Relaxed structures: Zn2HfSnO6

Biaxial strain was applied to Zn2HfSnO6 in the (010) plane. Positive strain is tensile. Indices refer to the conventional cell of the ordered crystal (P21/c). The atoms and the rest of the lattice relaxed, so that the only stress is the imposed one.

Zn2HfSnO6 (P21/c), -3% biaxial strain in the (010) plane, relaxed in PBEsol (VASP):
{"group": "P2_1/c", "cell": {"a": 5.147, "b": 5.482, "c": 9.151, "beta": 124.01}, "sites": [["Hf", "2c", 0, 0, 0.5], ["O", "4e", 0.1202, 0.0914, 0.7513], ["O", "4e", 0.2373, 0.6752, 0.5715], ["O", "4e", 0.4034, 0.1747, 0.5685], ["Sn", "2b", 0.5, 0, 0], ["Zn", "4e", 0.2491, 0.0399, 0.2514]]}

Zn2HfSnO6 (P21/c), -1.5% biaxial strain in the (010) plane, relaxed in PBEsol (VASP):
{"group": "P2_1/c", "cell": {"a": 5.227, "b": 5.418, "c": 9.292, "beta": 124.01}, "sites": [["Hf", "2c", 0, 0, 0.5], ["O", "4e", 0.1231, 0.0907, 0.7508], ["O", "4e", 0.2382, 0.6735, 0.5713], ["O", "4e", 0.4019, 0.1729, 0.5679], ["Sn", "2b", 0.5, 0, 0], ["Zn", "4e", 0.2458, 0.0339, 0.2514]]}

Zn2HfSnO6 (P21/c), +1.5% biaxial strain in the (010) plane, relaxed in PBEsol (VASP):
{"group": "P2_1/c", "cell": {"a": 5.386, "b": 5.289, "c": 9.575, "beta": 124.01}, "sites": [["Hf", "2c", 0, 0, 0.5], ["O", "4e", 0.1269, 0.0905, 0.7497], ["O", "4e", 0.2399, 0.6701, 0.5713], ["O", "4e", 0.3997, 0.1686, 0.5669], ["Sn", "2b", 0.5, 0, 0], ["Zn", "4e", 0.2406, 0.0243, 0.2514]]}

Zn2HfSnO6 (P21/c), +3% biaxial strain in the (010) plane, relaxed in PBEsol (VASP):
{"group": "P2_1/c", "cell": {"a": 5.466, "b": 5.227, "c": 9.717, "beta": 124.01}, "sites": [["Hf", "2c", 0, 0, 0.5], ["O", "4e", 0.128, 0.0905, 0.749], ["O", "4e", 0.2408, 0.6686, 0.5717], ["O", "4e", 0.3989, 0.1665, 0.5664], ["Sn", "2b", 0.5, 0, 0], ["Zn", "4e", 0.2391, 0.0203, 0.2517]]}

Zn2HfSnO6 (P21/c), +3% biaxial strain in the (010) plane, other dimensions held, relaxed in PBEsol (VASP):
{"group": "P2_1/c", "cell": {"a": 5.466, "b": 5.353, "c": 9.717, "beta": 124.01}, "sites": [["Hf", "2c", 0, 0, 0.5], ["O", "4e", 0.1276, 0.0894, 0.7491], ["O", "4e", 0.2398, 0.672, 0.5706], ["O", "4e", 0.3971, 0.1698, 0.5656], ["Sn", "2b", 0.5, 0, 0], ["Zn", "4e", 0.2392, 0.0176, 0.2517]]}
